Relaxed structures: Ca2Rh3Zn

A uniaxial stress strained Ca2Rh3Zn along [0001]. Positive strain is tensile. Indices refer to the conventional cell of the ordered crystal (R-3m). On the cubic axes of the simpler crystal in which Zn and Rh aren't told apart, [0001] is of the type <111>. The atoms and the rest of the lattice relaxed, so that the only stress is the imposed one.

Ca2Rh3Zn (R-3m), relaxed in SOGGA (VASP):
{"group": "R-3m", "cell": {"a": 5.364, "c": 12.401}, "sites": [["Ca", "6c", 0, 0, 0.3755], ["Rh", "9d", 0, 0.5, 0.5], ["Zn", "3a", 0, 0, 0]]}

Ca2Rh3Zn (R-3m), -1% uniaxial strain along [0001], relaxed in r2SCAN (VASP):
{"group": "R-3m", "cell": {"a": 5.453, "c": 12.316}, "sites": [["Ca", "6c", 0, 0, 0.3743], ["Rh", "9d", 0, 0.5, 0.5], ["Zn", "3a", 0, 0, 0]]}

Ca2Rh3Zn (R-3m), -1% uniaxial strain along [0001], relaxed in PBEsol (VASP):
{"group": "R-3m", "cell": {"a": 5.396, "c": 12.289}, "sites": [["Ca", "6c", 0, 0, 0.3749], ["Rh", "9d", 0, 0.5, 0.5], ["Zn", "3a", 0, 0, 0]]}

Ca2Rh3Zn (R-3m), -1% uniaxial strain along [0001], relaxed in SOGGA (VASP):
{"group": "R-3m", "cell": {"a": 5.377, "c": 12.276}, "sites": [["Ca", "6c", 0, 0, 0.3751], ["Rh", "9d", 0, 0.5, 0.5], ["Zn", "3a", 0, 0, 0]]}

Ca2Rh3Zn (R-3m), +1% uniaxial strain along [0001], relaxed in r2SCAN (VASP):
{"group": "R-3m", "cell": {"a": 5.426, "c": 12.565}, "sites": [["Ca", "6c", 0, 0, 0.3752], ["Rh", "9d", 0, 0.5, 0.5], ["Zn", "3a", 0, 0, 0]]}

Ca2Rh3Zn (R-3m), +1% uniaxial strain along [0001], relaxed in PBEsol (VASP):
{"group": "R-3m", "cell": {"a": 5.37, "c": 12.537}, "sites": [["Ca", "6c", 0, 0, 0.3758], ["Rh", "9d", 0, 0.5, 0.5], ["Zn", "3a", 0, 0, 0]]}

Ca2Rh3Zn (R-3m), +1% uniaxial strain along [0001], relaxed in SOGGA (VASP):
{"group": "R-3m", "cell": {"a": 5.352, "c": 12.524}, "sites": [["Ca", "6c", 0, 0, 0.3759], ["Rh", "9d", 0, 0.5, 0.5], ["Zn", "3a", 0, 0, 0]]}

Ca2Rh3Zn (R-3m), +2% uniaxial strain along [0001], relaxed in r2SCAN (VASP):
{"group": "R-3m", "cell": {"a": 5.414, "c": 12.689}, "sites": [["Ca", "6c", 0, 0, 0.3757], ["Rh", "9d", 0, 0.5, 0.5], ["Zn", "3a", 0, 0, 0]]}

Ca2Rh3Zn (R-3m), +2% uniaxial strain along [0001], relaxed in PBEsol (VASP):
{"group": "R-3m", "cell": {"a": 5.358, "c": 12.661}, "sites": [["Ca", "6c", 0, 0, 0.3763], ["Rh", "9d", 0, 0.5, 0.5], ["Zn", "3a", 0, 0, 0]]}

Ca2Rh3Zn (R-3m), +2% uniaxial strain along [0001], relaxed in SOGGA (VASP):
{"group": "R-3m", "cell": {"a": 5.34, "c": 12.648}, "sites": [["Ca", "6c", 0, 0, 0.3763], ["Rh", "9d", 0, 0.5, 0.5], ["Zn", "3a", 0, 0, 0]]}

Ca2Rh3Zn (R-3m), +2% uniaxial strain along [0001], other dimensions held, relaxed in r2SCAN (VASP):
{"group": "R-3m", "cell": {"a": 5.439, "c": 12.689}, "sites": [["Ca", "6c", 0, 0, 0.3755], ["Rh", "9d", 0, 0.5, 0.5], ["Zn", "3a", 0, 0, 0]]}

Ca2Rh3Zn (R-3m), +2% uniaxial strain along [0001], other dimensions held, relaxed in PBEsol (VASP):
{"group": "R-3m", "cell": {"a": 5.383, "c": 12.661}, "sites": [["Ca", "6c", 0, 0, 0.3761], ["Rh", "9d", 0, 0.5, 0.5], ["Zn", "3a", 0, 0, 0]]}

Ca2Rh3Zn (R-3m), +2% uniaxial strain along [0001], other dimensions held, relaxed in SOGGA (VASP):
{"group": "R-3m", "cell": {"a": 5.364, "c": 12.648}, "sites": [["Ca", "6c", 0, 0, 0.3762], ["Rh", "9d", 0, 0.5, 0.5], ["Zn", "3a", 0, 0, 0]]}
